Relaxed structures: TaNbW2

One point defect at a time was put into TaNbW2: Nb vacancy; Ta vacancy. The perfect cell has 32 atoms. Its lattice was held, and the atoms relaxed.

A neutral Nb vacancy in TaNbW2 (Pmmm), 32-atom cell, relaxed in r2SCAN (VASP):
{"group": "Immm", "cell": {"a": 9.095, "b": 9.162, "c": 12.915}, "sites": [["Nb", "2a", 0, 0, 0], ["Nb", "2b", 0, 0.5, 0.5], ["Nb", "2c", 0, 0, 0.5], ["Nb", "4i", 0, 0, 0.2494], ["Nb", "4j", 0, 0.5, 0.2506], ["Ta", "8l", 0, 0.249, 0.3733], ["Ta", "8l", 0, 0.2594, 0.1209], ["W", "8k", 0.25, 0.25, 0.25], ["W", "8m", 0.2467, 0.5, 0.1217], ["W", "8m", 0.2472, 0, 0.126], ["W", "8n", 0.2489, 0.2489, 0.5]]}

A neutral Nb vacancy in TaNbW2 (Pmmm), 32-atom cell, relaxed in PBEsol (VASP):
{"group": "Immm", "cell": {"a": 9.049, "b": 9.091, "c": 12.816}, "sites": [["Nb", "2b", 0, 0.5, 0.5], ["Nb", "2c", 0, 0, 0.5], ["Nb", "2d", 0, 0.5, 0], ["Nb", "4i", 0, 0, 0.2503], ["Nb", "4j", 0, 0.5, 0.2494], ["Ta", "8l", 0, 0.2409, 0.1209], ["Ta", "8l", 0, 0.2509, 0.3734], ["W", "8k", 0.25, 0.25, 0.25], ["W", "8m", 0.2469, 0, 0.1222], ["W", "8m", 0.2476, 0.5, 0.1259], ["W", "8n", 0.2489, 0.2509, 0.5]]}

A neutral Ta vacancy in TaNbW2 (Pmmm), 32-atom cell, relaxed in r2SCAN (VASP):
{"group": "Immm", "cell": {"a": 9.095, "b": 9.162, "c": 12.915}, "sites": [["Nb", "8l", 0, 0.24, 0.1203], ["Nb", "8l", 0, 0.2514, 0.3731], ["Ta", "2b", 0, 0.5, 0.5], ["Ta", "2c", 0, 0, 0.5], ["Ta", "2d", 0, 0.5, 0], ["Ta", "4i", 0, 0, 0.2515], ["Ta", "4j", 0, 0.5, 0.2498], ["W", "8k", 0.25, 0.25, 0.25], ["W", "8m", 0.2464, 0, 0.1213], ["W", "8m", 0.2473, 0.5, 0.1261], ["W", "8n", 0.2478, 0.25, 0.5]]}

A neutral Ta vacancy in TaNbW2 (Pmmm), 32-atom cell, relaxed in PBEsol (VASP):
{"group": "Immm", "cell": {"a": 9.049, "b": 9.091, "c": 12.816}, "sites": [["Nb", "8l", 0, 0.2404, 0.1204], ["Nb", "8l", 0, 0.2512, 0.3733], ["Ta", "2b", 0, 0.5, 0.5], ["Ta", "2c", 0, 0, 0.5], ["Ta", "2d", 0, 0.5, 0], ["Ta", "4i", 0, 0, 0.2511], ["Ta", "4j", 0, 0.5, 0.2498], ["W", "8k", 0.25, 0.25, 0.25], ["W", "8m", 0.2465, 0, 0.1218], ["W", "8m", 0.2476, 0.5, 0.1259], ["W", "8n", 0.248, 0.25, 0.5]]}
